Relaxed structures: Zn2GaAl3O8

In Zn2GaAl3O8, every Al atom was replaced by Sc or In. Each began in the structure of Zn2GaAl3O8, and the atoms and the lattice relaxed within its symmetry.

Zn2GaSc3O8 (R-3m), relaxed in PBEsol (VASP):
{"group": "R-3m", "cell": {"a": 6.145, "c": 14.723}, "sites": [["Ga", "3b", 0, 0, 0.5], ["O", "6c", 0, 0, 0.2596], ["O", "18h", 0.0275, 0.5138, 0.2496], ["Sc", "9e", 0, 0.5, 0], ["Zn", "6c", 0, 0, 0.126]]}

Zn2GaSc3O8 (R-3m), relaxed in WC (SIESTA):
{"group": "R-3m", "cell": {"a": 6.154, "c": 14.741}, "sites": [["Ga", "3b", 0, 0, 0.5], ["O", "6c", 0, 0, 0.2602], ["O", "18h", 0.0273, 0.5137, 0.2503], ["Sc", "9e", 0, 0.5, 0], ["Zn", "6c", 0, 0, 0.1262]]}

Zn2GaIn3O8 (R-3m), relaxed in PBEsol (VASP):
{"group": "R-3m", "cell": {"a": 6.244, "c": 15.122}, "sites": [["Ga", "3b", 0, 0, 0.5], ["In", "9e", 0, 0.5, 0], ["O", "6c", 0, 0, 0.256], ["O", "18h", 0.0272, 0.5136, 0.2461], ["Zn", "6c", 0, 0, 0.126]]}

Zn2GaIn3O8 (R-3m), relaxed in r2SCAN+D4 (VASP):
{"group": "R-3m", "cell": {"a": 6.235, "c": 15.079}, "sites": [["Ga", "3b", 0, 0, 0.5], ["In", "9e", 0, 0.5, 0], ["O", "6c", 0, 0, 0.2562], ["O", "18h", 0.0275, 0.5137, 0.2461], ["Zn", "6c", 0, 0, 0.1261]]}

Zn2GaIn3O8 (R-3m), relaxed in WC (SIESTA):
{"group": "R-3m", "cell": {"a": 6.276, "c": 15.189}, "sites": [["Ga", "3b", 0, 0, 0.5], ["In", "9e", 0, 0.5, 0], ["O", "6c", 0, 0, 0.256], ["O", "18h", 0.0269, 0.5134, 0.2462], ["Zn", "6c", 0, 0, 0.126]]}

Zn2GaSc3O8 (R-3m), held on the lattice of Zn2GaAl3O8, relaxed in PBEsol (VASP):
{"group": "R-3m", "cell": {"a": 5.75, "c": 14.244}, "sites": [["Ga", "3b", 0, 0, 0.5], ["O", "6c", 0, 0, 0.2569], ["O", "18h", 0.0227, 0.5113, 0.2483], ["Sc", "9e", 0, 0.5, 0], ["Zn", "6c", 0, 0, 0.1265]]}

Zn2GaSc3O8 (R-3m), held on the lattice of Zn2GaAl3O8, relaxed in WC (SIESTA):
{"group": "R-3m", "cell": {"a": 5.769, "c": 14.287}, "sites": [["Ga", "3b", 0, 0, 0.5], ["O", "6c", 0, 0, 0.2577], ["O", "18h", 0.0224, 0.5112, 0.249], ["Sc", "9e", 0, 0.5, 0], ["Zn", "6c", 0, 0, 0.1272]]}
